Relaxed structures: Ga4BNP4

One point defect at a time was put into Ga4BNP4: P vacancy (site 1 of 4); P-on-Ga antisite (site 3 of 4); Ga interstitial. The perfect cell has 30 atoms. Its lattice was held, and the atoms relaxed.

Ga4BNP4 (Cm), relaxed in r2SCAN:
{"group": "Cm", "cell": {"a": 11.713, "b": 3.608, "c": 8.875, "beta": 118.75}, "sites": [["B", "2a", 0.168, 0, 0.7912], ["Ga", "2a", 0.1124, 0.5, 0.4116], ["Ga", "2a", 0.3012, 0.5, 0.1901], ["Ga", "2a", 0.4308, 0, 0.6419], ["Ga", "2a", 0.4895, 0.5, 0.9589], ["N", "2a", 0.0249, 0, 0.7566], ["P", "2a", 0.0889, 0.5, 0.135], ["P", "2a", 0.2115, 0, 0.5912], ["P", "2a", 0.2707, 0.5, 0.9104], ["P", "2a", 0.402, 0, 0.3633]]}

Ga4BNP4 (Cm), relaxed in r2SCAN+D4:
{"group": "Cm", "cell": {"a": 11.67, "b": 3.594, "c": 8.844, "beta": 118.75}, "sites": [["B", "2a", 0.1682, 0, 0.7913], ["Ga", "2a", 0.1125, 0.5, 0.4115], ["Ga", "2a", 0.3013, 0.5, 0.19], ["Ga", "2a", 0.4309, 0, 0.6421], ["Ga", "2a", 0.4893, 0.5, 0.9586], ["N", "2a", 0.0247, 0, 0.7563], ["P", "2a", 0.0887, 0.5, 0.135], ["P", "2a", 0.2117, 0, 0.5913], ["P", "2a", 0.2708, 0.5, 0.9103], ["P", "2a", 0.4019, 0, 0.3635]]}

A neutral P vacancy (site 1 of 4) in Ga4BNP4 (Cm), 30-atom cell, spin-polarized, relaxed in r2SCAN:
29
Lattice="5.8563 -5.412 -0.0036 5.8563 5.412 -0.0036 -4.264 0 7.7841" pbc="T T T"
Ga 5.777 -1.826 0.347
Ga 5.867 1.804 0.262
Ga -0.079 0.022 0.35
P 8.149 -1.866 0.735
P 2.293 0.062 0.739
P 8.173 1.804 0.762
B 3.214 1.804 1.323
B 2.983 -1.717 1.676
B 8.839 -0.087 1.672
N 4.491 -1.697 1.902
N 10.348 -0.107 1.898
N 4.546 1.804 1.871
Ga 5.175 -3.608 2.748
Ga 5.149 -0.016 2.812
Ga 5.149 3.624 2.812
P 1.637 -1.642 3.24
P 7.494 -0.162 3.236
Ga 1.963 0.442 4.527
Ga 1.963 3.166 4.527
Ga 2.033 -3.608 4.559
P 4.302 -3.608 4.943
P 4.222 0.041 4.965
P 4.222 3.567 4.965
Ga 4.728 -1.796 6.291
Ga -1.129 -0.008 6.295
Ga 4.753 1.804 6.343
P 1.14 -3.608 6.733
P 1.143 -0.015 6.721
P 1.143 3.623 6.721

A neutral P vacancy (site 1 of 4) in Ga4BNP4 (Cm), 30-atom cell, spin-polarized, relaxed in PBEsol:
29
Lattice="5.836 -5.392 -0.0041 5.836 5.392 -0.0041 -4.25 0 7.7642" pbc="T T T"
Ga 5.848 1.797 0.262
Ga 5.761 -1.818 0.353
Ga -0.075 0.021 0.357
P 8.122 -1.855 0.754
P 2.286 0.058 0.758
P 8.152 1.797 0.783
B 3.19 1.797 1.33
B 2.975 -1.719 1.671
B 8.812 -0.079 1.667
N 4.48 -1.689 1.9
N 10.316 -0.109 1.896
N 4.53 1.797 1.871
Ga 5.191 -3.595 2.742
Ga 5.131 -0.005 2.798
Ga 5.131 3.6 2.798
P 1.636 -1.637 3.217
P 7.472 -0.16 3.213
Ga 2.026 -3.595 4.542
Ga 1.934 0.446 4.483
Ga 1.934 3.149 4.483
P 4.295 -3.595 4.933
P 4.193 0.042 4.949
P 4.193 3.553 4.949
Ga 4.703 -1.788 6.287
Ga -1.133 -0.009 6.291
Ga 4.726 1.797 6.334
P 1.14 -3.595 6.714
P 1.147 -0.019 6.691
P 1.147 3.614 6.691

A neutral P vacancy (site 1 of 4) in Ga4BNP4 (Cm), 30-atom cell, spin-polarized, relaxed in r2SCAN+D4:
29
Lattice="5.835 -5.3905 -0.0038 5.835 5.3905 -0.0038 -4.2489 0 7.7567" pbc="T T T"
Ga 5.759 -1.819 0.347
Ga 5.844 1.797 0.261
Ga -0.076 0.022 0.351
P 8.12 -1.857 0.735
P 2.284 0.061 0.739
P 8.142 1.797 0.761
B 3.198 1.797 1.322
B 2.971 -1.715 1.67
B 8.806 -0.082 1.667
N 4.48 -1.695 1.898
N 10.315 -0.101 1.894
N 4.531 1.797 1.868
Ga 5.17 -3.594 2.739
Ga 5.131 -0.014 2.802
Ga 5.131 3.608 2.802
P 1.63 -1.635 3.229
P 7.465 -0.162 3.225
Ga 2.025 -3.594 4.543
Ga 1.948 0.445 4.501
Ga 1.948 3.149 4.501
P 4.29 -3.594 4.922
P 4.202 0.041 4.946
P 4.202 3.553 4.946
Ga 4.707 -1.788 6.27
Ga -1.128 -0.008 6.274
Ga 4.734 1.797 6.321
P 1.138 -3.594 6.708
P 1.14 -0.016 6.693
P 1.14 3.61 6.693

A neutral P-on-Ga antisite (site 3 of 4) in Ga4BNP4 (Cm), 30-atom cell, relaxed in r2SCAN:
30
Lattice="5.8563 -5.412 -0.0036 5.8563 5.412 -0.0036 -4.264 0 7.7841" pbc="T T T"
Ga -0.01 0 0.299
Ga 5.794 -1.84 0.393
Ga 5.794 1.84 0.393
P 8.16 -1.805 0.697
P 2.366 0 0.695
P 8.16 1.805 0.697
B 3.037 -1.874 1.602
B 8.842 0 1.614
B 3.037 1.874 1.602
N 4.53 -1.91 1.939
N 10.377 0 1.888
N 4.53 1.91 1.939
Ga 5.114 0 2.699
Ga 5.114 -3.655 2.808
Ga 5.114 3.655 2.808
P 1.698 -1.779 3.101
P 1.698 1.779 3.101
P 7.471 0 3.196
P 1.897 0 4.355
Ga 2.063 -3.593 4.606
Ga 2.063 3.593 4.606
P 4.056 0 4.838
P 4.332 -3.646 4.992
P 4.332 3.646 4.992
Ga 4.649 -1.769 6.274
Ga 4.649 1.769 6.274
Ga -0.952 0 6.361
P 1.071 -3.616 6.716
P 1.071 3.616 6.716
P 1.265 0 6.941

A neutral P-on-Ga antisite (site 3 of 4) in Ga4BNP4 (Cm), 30-atom cell, relaxed in PBEsol:
30
Lattice="5.836 -5.392 -0.0041 5.836 5.392 -0.0041 -4.25 0 7.7642" pbc="T T T"
Ga -0.001 0 0.312
Ga 5.778 -1.831 0.394
Ga 5.778 1.831 0.394
P 8.134 -1.798 0.715
P 2.373 0 0.715
P 8.134 1.798 0.715
B 3.027 -1.86 1.594
B 8.81 0 1.61
B 3.027 1.86 1.594
N 4.513 -1.9 1.931
N 10.338 0 1.883
N 4.513 1.9 1.931
Ga 5.094 0 2.678
Ga 5.096 -3.642 2.794
Ga 5.096 3.642 2.794
P 1.687 -1.774 3.082
P 1.687 1.774 3.082
P 7.446 0 3.174
P 1.866 0 4.364
Ga 2.052 -3.579 4.589
Ga 2.052 3.579 4.589
P 4.032 0 4.819
P 4.322 -3.632 4.981
P 4.322 3.632 4.981
Ga 4.619 -1.755 6.264
Ga 4.619 1.755 6.264
Ga -0.943 0 6.352
P 1.066 -3.606 6.701
P 1.066 3.606 6.701
P 1.293 0 6.879

A neutral P-on-Ga antisite (site 3 of 4) in Ga4BNP4 (Cm), 30-atom cell, relaxed in r2SCAN+D4:
30
Lattice="5.835 -5.3905 -0.0038 5.835 5.3905 -0.0038 -4.2489 0 7.7567" pbc="T T T"
Ga -0.009 0 0.301
Ga 5.775 -1.833 0.392
Ga 5.775 1.833 0.392
P 8.13 -1.798 0.695
P 2.357 0 0.692
P 8.13 1.798 0.695
B 3.025 -1.865 1.595
B 8.808 0 1.607
B 3.025 1.865 1.595
N 4.516 -1.9 1.934
N 10.343 0 1.882
N 4.516 1.9 1.934
Ga 5.096 0 2.688
Ga 5.099 -3.64 2.797
Ga 5.099 3.64 2.797
P 1.689 -1.772 3.089
P 1.689 1.772 3.089
P 7.442 0 3.185
P 1.882 0 4.343
Ga 2.054 -3.578 4.59
Ga 2.054 3.578 4.59
P 4.037 0 4.819
P 4.318 -3.631 4.973
P 4.318 3.631 4.973
Ga 4.629 -1.76 6.25
Ga -0.946 0 6.339
Ga 4.629 1.76 6.25
P 1.067 -3.602 6.692
P 1.067 3.602 6.692
P 1.267 0 6.911

A neutral Ga interstitial in Ga4BNP4 (Cm), 30-atom cell, relaxed in r2SCAN:
31
Lattice="5.8563 -5.412 -0.0036 5.8563 5.412 -0.0036 -4.264 0 7.7841" pbc="T T T"
Ga 0.077 -0.106 0.18
Ga 5.747 1.826 0.302
Ga 5.651 -1.851 0.371
P 8.082 2.146 0.617
B 9.233 -1.032 0.67
P 2.323 -0.022 0.725
P 7.933 -2.286 0.779
N 4.54 4.647 1.42
B 2.956 -1.65 1.648
B 2.933 1.598 1.677
N 4.484 1.71 1.893
N 4.494 -1.599 1.957
Ga 9.223 0.737 2.083
Ga 5.107 0.075 2.825
Ga 5.176 3.378 2.77
Ga 5.071 -3.261 2.973
P 1.632 -1.813 3.222
P 1.576 1.788 3.21
P 7.397 0.092 3.381
Ga 2.115 3.595 4.498
Ga 1.928 -0.004 4.611
Ga 2.048 -3.529 4.766
P 4.175 0.145 4.93
P 4.355 3.775 4.899
P 4.31 -3.379 5.178
Ga -1.048 0.122 6.347
Ga 4.639 1.941 6.25
Ga 4.779 -1.494 6.384
P 1.197 3.545 6.579
P 0.991 -3.646 6.819
P 1.197 -0.035 6.798

A neutral Ga interstitial in Ga4BNP4 (Cm), 30-atom cell, relaxed in PBEsol:
31
Lattice="5.836 -5.392 -0.0041 5.836 5.392 -0.0041 -4.25 0 7.7642" pbc="T T T"
Ga 0.084 -0.108 0.185
Ga 5.725 1.821 0.306
Ga 5.621 -1.866 0.371
P 8.054 2.138 0.62
B 9.188 -1.03 0.655
P 2.321 -0.028 0.733
P 7.884 -2.284 0.826
N 4.522 4.627 1.41
B 2.95 -1.654 1.644
B 2.931 1.581 1.677
N 4.465 1.702 1.884
N 4.474 -1.6 1.953
Ga 9.201 0.732 2.089
Ga 5.096 0.072 2.803
Ga 5.162 3.362 2.754
Ga 5.064 -3.238 2.978
P 1.632 -1.829 3.192
P 1.576 1.772 3.189
P 7.372 0.079 3.363
Ga 2.121 3.571 4.482
Ga 1.894 -0.026 4.59
Ga 2.042 -3.527 4.756
P 4.143 0.169 4.887
P 4.359 3.796 4.879
P 4.301 -3.337 5.185
Ga 4.597 1.954 6.222
Ga -1.032 0.144 6.348
Ga 4.757 -1.434 6.369
P 1.193 3.528 6.555
P 0.967 -3.649 6.795
P 1.216 -0.045 6.788

A neutral Ga interstitial in Ga4BNP4 (Cm), 30-atom cell, relaxed in r2SCAN+D4:
31
Lattice="5.835 -5.3905 -0.0038 5.835 5.3905 -0.0038 -4.2489 0 7.7567" pbc="T T T"
Ga 0.079 -0.105 0.18
Ga 5.726 1.819 0.303
Ga 5.631 -1.847 0.37
P 8.051 2.134 0.615
B 9.196 -1.021 0.665
P 2.316 -0.023 0.722
P 7.901 -2.277 0.778
N 4.525 4.63 1.416
B 2.944 -1.646 1.642
B 2.922 1.591 1.671
N 4.469 1.703 1.886
N 4.479 -1.595 1.951
Ga 9.191 0.734 2.079
Ga 5.091 0.074 2.813
Ga 5.158 3.364 2.76
Ga 5.057 -3.248 2.964
P 1.625 -1.809 3.209
P 1.569 1.778 3.197
P 7.369 0.089 3.367
Ga 2.108 3.578 4.481
Ga 1.916 -0.008 4.594
Ga 2.039 -3.517 4.75
P 4.157 0.148 4.907
P 4.341 3.766 4.88
P 4.295 -3.362 5.161
Ga 4.617 1.936 6.226
Ga -1.042 0.124 6.327
Ga 4.758 -1.481 6.361
P 1.192 3.53 6.555
P 0.983 -3.634 6.794
P 1.198 -0.036 6.775
